C16H12N8Te2 (P-1)

This crystal was derived from C16H12N8S2 (P-1) by replacing S by Te.

Method
VASP relaxed the cell in HSE06+D3, with PBE PAW potentials (H, C, N, Te_GW), a 520 eV cutoff, Gaussian smearing of 0.02 eV, 25% exact exchange screened at 0.2 1/Å, and energies, forces and stresses corrected to twice the k-points along each axis by r2SCAN's change. A copy was also relaxed with r2SCAN+D3(BJ) (our DFT code).

Computing times, on virtual CPUs of a shared AMD EPYC server
Method | k-points | One run
HSE06+D3 (VASP) | 3×2×2 | not given
r2SCAN+D3(BJ) (our DFT code) | 4×3×3 | 92 s on 1 CPU
r2SCAN+D3(BJ)-ATM (our DFT code) | 4×3×3 | 49 s on 1 CPU
SCAN0 (VASP) | 3×2×1 | not given
One run is the wall time to compute the 38-atom cell from scratch, at fixed geometry with those k-points, plus any analysis of its bands, orbitals and charges, which differs between methods. Semilocal runs correct the energies, forces and stresses of HSE06+D3 (VASP) for a coarse k-mesh, and a single run's time leaves them out.

An atom moved by 0.9 Å as the cell relaxed, so its bonds may not be those that it was built with. Spin-orbit coupling is left out of the properties listed below, though the crystal holds Te. The formation energy's elemental references include diamond-cubic C. HSE06+D3 (VASP): In tests on layered crystals, this functional mostly had a layer's own lattice within 1%, but put the layers 2 to 3% too far apart. The HSE06+D3 k-mesh is coarse, which can put its gap about 0.05 eV off.

Structure
The crystal is triclinic, P-1 (No. 2), with a = 5.819 Å, b = 7.934 Å, c = 9.961 Å, α = 89.0°, β = 87.0°, γ = 72.1°. Its sites are H 2i (0.292, 0.174, 0.059), 2i (0.297, 0.158, 0.519), 2i (0.645, 0.036, 0.682), 2i (0.005, 0.004, 0.172), 2i (0.216, 0.599, 0.360), 2i (0.625, 0.242, 0.227); C 2i (0.629, 0.766, 0.021), 2i (0.472, 0.614, 0.217), 2i (0.538, 0.470, 0.436), 2i (0.762, 0.325, 0.403), 2i (0.153, 0.173, 0.451), 2i (0.184, 0.064, 0.340), 2i (0.990, 0.087, 0.259), 2i (0.776, 0.219, 0.290); N 2i (0.052, 0.700, 0.517), 2i (0.405, 0.774, 0.025), 2i (0.318, 0.695, 0.128), 2i (0.393, 0.542, 0.329); Te 2i (0.178, 0.374, 0.823).

Properties
Band gap (eV): HSE06+D3 gives 2.77, r2SCAN+D3(BJ) gives 2.03
Formation energy (eV/atom): r2SCAN+D3(BJ) gives 0.125
Volume per atom (Å³): HSE06+D3 gives 11.50, r2SCAN+D3(BJ) gives 11.19

In HSE06+D3 the gap is nearly direct; the valence edge is mainly N p and C p; the conduction edge is mainly C p and N p. SCAN0 typically makes a semiconductor's gap 0.7 eV too wide. The hybrid SCAN0 in the program VASP disagrees on the band gap, giving 3.65 eV. The machine-learned potential MACE-MPA-0+D3(BJ) has no result, as it relaxes the crystal to another structure.

Stability
In r2SCAN+D3(BJ) it is unstable against its elements.